Relaxed structures: HfSnO4

Hydrostatic pressure was applied to HfSnO4. The atoms and the lattice relaxed at each pressure.

HfSnO4 (P-4m2), unstable to distortion according to a learned potential, relaxed in PBEsol (ABINIT):
{"group": "P-4m2", "cell": {"a": 3.559, "c": 5.313}, "sites": [["Hf", "1a", 0, 0, 0], ["O", "2g", 0, 0.5, 0.1824], ["O", "2g", 0, 0.5, 0.6901], ["Sn", "1c", 0.5, 0.5, 0.5]]}

HfSnO4 (P-4m2), at 5 GPa, relaxed in PBEsol (ABINIT):
{"group": "P-4m2", "cell": {"a": 3.536, "c": 5.241}, "sites": [["Hf", "1a", 0, 0, 0], ["O", "2g", 0, 0.5, 0.187], ["O", "2g", 0, 0.5, 0.6937], ["Sn", "1c", 0.5, 0.5, 0.5]]}

HfSnO4 (P-4m2), at 10 GPa, relaxed in PBEsol (ABINIT):
{"group": "P-4m2", "cell": {"a": 3.515, "c": 5.182}, "sites": [["Hf", "1a", 0, 0, 0], ["O", "2g", 0, 0.5, 0.1908], ["O", "2g", 0, 0.5, 0.6966], ["Sn", "1c", 0.5, 0.5, 0.5]]}

HfSnO4 (P-4m2), at 15 GPa, relaxed in PBEsol (ABINIT):
{"group": "P-4m2", "cell": {"a": 3.496, "c": 5.13}, "sites": [["Hf", "1a", 0, 0, 0], ["O", "2g", 0, 0.5, 0.1941], ["O", "2g", 0, 0.5, 0.6992], ["Sn", "1c", 0.5, 0.5, 0.5]]}

HfSnO4 (P-4m2), at 20 GPa, relaxed in PBEsol (ABINIT):
{"group": "P-4m2", "cell": {"a": 3.479, "c": 5.086}, "sites": [["Hf", "1a", 0, 0, 0], ["O", "2g", 0, 0.5, 0.1971], ["O", "2g", 0, 0.5, 0.7016], ["Sn", "1c", 0.5, 0.5, 0.5]]}
